Relaxed structures: TiSn2S2Se4

In TiSn2S2Se4, a fraction x of the Se atoms was replaced by Te. Every composition used one cell of 9 atoms with 4 of these sites, and the atoms and the lattice relaxed.

TiSn2S2Se4 (C2/m), relaxed in rev-vdW-DF2 (VASP):
{"group": "C2/m", "cell": {"a": 13.584, "b": 3.653, "c": 8.915, "beta": 103.56}, "sites": [["S", "4i", 0.193, 0, 0.6354], ["Se", "4i", 0.0176, 0.5, 0.2956], ["Se", "4i", 0.1375, 0, 0.0161], ["Sn", "4i", 0.1695, 0, 0.3318], ["Ti", "2b", 0, 0.5, 0]]}

TiSn2S2TeSe3 (Cm), relaxed in rev-vdW-DF2 (VASP):
{"group": "Cm", "cell": {"a": 14.077, "b": 3.677, "c": 9.013, "beta": 103.58}, "sites": [["S", "2a", 0.193, 0, 0.644], ["S", "2a", 0.2993, 0.5, 0.3728], ["Se", "2a", 0.1435, 0, 0.0248], ["Se", "2a", 0.3787, 0.5, 0.9823], ["Se", "2a", 0.4757, 0, 0.6916], ["Sn", "2a", 0.1689, 0, 0.346], ["Sn", "2a", 0.3263, 0.5, 0.677], ["Te", "2a", 0.4997, 0, 0.2858], ["Ti", "2a", 0.0148, 0.5, 0.9757]]}

TiSn2S2Te3Se (Cm), relaxed in rev-vdW-DF2 (VASP):
{"group": "Cm", "cell": {"a": 14.632, "b": 3.707, "c": 9.222, "beta": 102.58}, "sites": [["S", "2a", 0.2088, 0, 0.6223], ["S", "2a", 0.3141, 0.5, 0.3581], ["Se", "2a", 0.3501, 0.5, 0.9717], ["Sn", "2a", 0.1871, 0, 0.3304], ["Sn", "2a", 0.3353, 0.5, 0.6507], ["Te", "2a", 0.0013, 0.5, 0.7293], ["Te", "2a", 0.017, 0.5, 0.3167], ["Te", "2a", 0.1186, 0, 0.0051], ["Ti", "2a", 0.4678, 0, 0.0158]]}

TiSn2S2Te4 (C2/m), relaxed in rev-vdW-DF2 (VASP):
{"group": "C2/m", "cell": {"a": 14.254, "b": 3.822, "c": 9.2, "beta": 100.12}, "sites": [["S", "4i", 0.197, 0, 0.6347], ["Sn", "4i", 0.1744, 0, 0.3428], ["Te", "4i", 0.0096, 0.5, 0.3018], ["Te", "4i", 0.1415, 0, 0.0121], ["Ti", "2b", 0, 0.5, 0]]}
